Relaxed structures: Ti2PtNiSi2

Biaxial strain was applied to Ti2PtNiSi2 in the (010) plane. Positive strain is tensile. Indices refer to the conventional cell of the ordered crystal (Pmn21). The atoms and the rest of the lattice relaxed, so that the only stress is the imposed one.

Ti2PtNiSi2 (Pmn21), relaxed in SCAN (VASP):
{"group": "Pmn2_1", "cell": {"a": 3.709, "b": 6.197, "c": 7.13}, "sites": [["Ni", "2a", 0, 0.895, 0.9382], ["Pt", "2a", 0, 0.3902, 0.5599], ["Si", "2a", 0, 0.0096, 0.6253], ["Si", "2a", 0, 0.5134, 0.8753], ["Ti", "2a", 0, 0.27, 0.1777], ["Ti", "2a", 0, 0.7819, 0.3235]]}

Ti2PtNiSi2 (Pmn21), relaxed in BLYP (SIESTA):
{"group": "Pmn2_1", "cell": {"a": 3.8, "b": 6.388, "c": 7.353}, "sites": [["Ni", "2a", 0, 0.8991, 0.936], ["Pt", "2a", 0, 0.3901, 0.5612], ["Si", "2a", 0, 0.0066, 0.6253], ["Si", "2a", 0, 0.5105, 0.8756], ["Ti", "2a", 0, 0.2704, 0.1774], ["Ti", "2a", 0, 0.7842, 0.3245]]}

Ti2PtNiSi2 (Pmn21), -1.5% biaxial strain in the (010) plane, relaxed in PBEsol (Quantum ESPRESSO):
{"group": "Pmn2_1", "cell": {"a": 3.645, "b": 6.277, "c": 7.066}, "sites": [["Ni", "2a", 0, 0.8966, 0.9391], ["Pt", "2a", 0, 0.3872, 0.5591], ["Si", "2a", 0, 0.008, 0.6272], ["Si", "2a", 0, 0.5114, 0.8729], ["Ti", "2a", 0, 0.2708, 0.176], ["Ti", "2a", 0, 0.7831, 0.3257]]}

Ti2PtNiSi2 (Pmn21), -1.5% biaxial strain in the (010) plane, relaxed in BLYP (SIESTA):
{"group": "Pmn2_1", "cell": {"a": 3.743, "b": 6.472, "c": 7.243}, "sites": [["Ni", "2a", 0, 0.8993, 0.9373], ["Pt", "2a", 0, 0.3874, 0.5601], ["Si", "2a", 0, 0.0068, 0.6257], ["Si", "2a", 0, 0.5091, 0.8749], ["Ti", "2a", 0, 0.2695, 0.1765], ["Ti", "2a", 0, 0.7836, 0.3255]]}

Ti2PtNiSi2 (Pmn21), -0.75% biaxial strain in the (010) plane, relaxed in PBEsol (Quantum ESPRESSO):
{"group": "Pmn2_1", "cell": {"a": 3.673, "b": 6.236, "c": 7.12}, "sites": [["Ni", "2a", 0, 0.8968, 0.9388], ["Pt", "2a", 0, 0.3885, 0.5593], ["Si", "2a", 0, 0.0078, 0.627], ["Si", "2a", 0, 0.5117, 0.8733], ["Ti", "2a", 0, 0.2713, 0.1766], ["Ti", "2a", 0, 0.7835, 0.325]]}

Ti2PtNiSi2 (Pmn21), -0.75% biaxial strain in the (010) plane, relaxed in BLYP (SIESTA):
{"group": "Pmn2_1", "cell": {"a": 3.772, "b": 6.429, "c": 7.298}, "sites": [["Ni", "2a", 0, 0.8992, 0.9365], ["Pt", "2a", 0, 0.389, 0.5607], ["Si", "2a", 0, 0.0069, 0.6255], ["Si", "2a", 0, 0.5099, 0.8753], ["Ti", "2a", 0, 0.2698, 0.177], ["Ti", "2a", 0, 0.7839, 0.3251]]}

Ti2PtNiSi2 (Pmn21), +0.75% biaxial strain in the (010) plane, relaxed in PBEsol (Quantum ESPRESSO):
{"group": "Pmn2_1", "cell": {"a": 3.728, "b": 6.156, "c": 7.228}, "sites": [["Ni", "2a", 0, 0.8972, 0.9384], ["Pt", "2a", 0, 0.3908, 0.5597], ["Si", "2a", 0, 0.007, 0.6267], ["Si", "2a", 0, 0.512, 0.874], ["Ti", "2a", 0, 0.2726, 0.1778], ["Ti", "2a", 0, 0.7845, 0.3235]]}

Ti2PtNiSi2 (Pmn21), +0.75% biaxial strain in the (010) plane, relaxed in BLYP (SIESTA):
{"group": "Pmn2_1", "cell": {"a": 3.829, "b": 6.347, "c": 7.408}, "sites": [["Ni", "2a", 0, 0.8992, 0.9358], ["Pt", "2a", 0, 0.3911, 0.5615], ["Si", "2a", 0, 0.0062, 0.6252], ["Si", "2a", 0, 0.5108, 0.8759], ["Ti", "2a", 0, 0.2711, 0.1778], ["Ti", "2a", 0, 0.7847, 0.3238]]}

Ti2PtNiSi2 (Pmn21), +1.5% biaxial strain in the (010) plane, relaxed in PBEsol (Quantum ESPRESSO):
{"group": "Pmn2_1", "cell": {"a": 3.756, "b": 6.116, "c": 7.281}, "sites": [["Ni", "2a", 0, 0.8974, 0.9381], ["Pt", "2a", 0, 0.3918, 0.5598], ["Si", "2a", 0, 0.0065, 0.6265], ["Si", "2a", 0, 0.5119, 0.8743], ["Ti", "2a", 0, 0.2732, 0.1784], ["Ti", "2a", 0, 0.7851, 0.3228]]}

Ti2PtNiSi2 (Pmn21), +1.5% biaxial strain in the (010) plane, relaxed in SCAN (VASP):
{"group": "Pmn2_1", "cell": {"a": 3.762, "b": 6.122, "c": 7.24}, "sites": [["Ni", "2a", 0, 0.8954, 0.9375], ["Pt", "2a", 0, 0.3921, 0.5604], ["Si", "2a", 0, 0.0083, 0.6252], ["Si", "2a", 0, 0.5132, 0.876], ["Ti", "2a", 0, 0.272, 0.179], ["Ti", "2a", 0, 0.7836, 0.322]]}

Ti2PtNiSi2 (Pmn21), +1.5% biaxial strain in the (010) plane, relaxed in BLYP (SIESTA):
{"group": "Pmn2_1", "cell": {"a": 3.857, "b": 6.307, "c": 7.463}, "sites": [["Ni", "2a", 0, 0.8993, 0.9353], ["Pt", "2a", 0, 0.3922, 0.5618], ["Si", "2a", 0, 0.006, 0.625], ["Si", "2a", 0, 0.5111, 0.8763], ["Ti", "2a", 0, 0.2717, 0.1782], ["Ti", "2a", 0, 0.7852, 0.3234]]}

Ti2PtNiSi2 (Pmn21), +1.5% biaxial strain in the (010) plane, other dimensions held, relaxed in PBEsol (Quantum ESPRESSO):
{"group": "Pmn2_1", "cell": {"a": 3.756, "b": 6.195, "c": 7.281}, "sites": [["Ni", "2a", 0, 0.8968, 0.9381], ["Pt", "2a", 0, 0.391, 0.5599], ["Si", "2a", 0, 0.0076, 0.6263], ["Si", "2a", 0, 0.5123, 0.8744], ["Ti", "2a", 0, 0.2724, 0.1779], ["Ti", "2a", 0, 0.7842, 0.3234]]}

Ti2PtNiSi2 (Pmn21), +1.5% biaxial strain in the (010) plane, other dimensions held, relaxed in BLYP (SIESTA):
{"group": "Pmn2_1", "cell": {"a": 3.857, "b": 6.387, "c": 7.463}, "sites": [["Ni", "2a", 0, 0.8984, 0.9352], ["Pt", "2a", 0, 0.3914, 0.5619], ["Si", "2a", 0, 0.0067, 0.6246], ["Si", "2a", 0, 0.511, 0.8765], ["Ti", "2a", 0, 0.2709, 0.1781], ["Ti", "2a", 0, 0.7843, 0.3237]]}
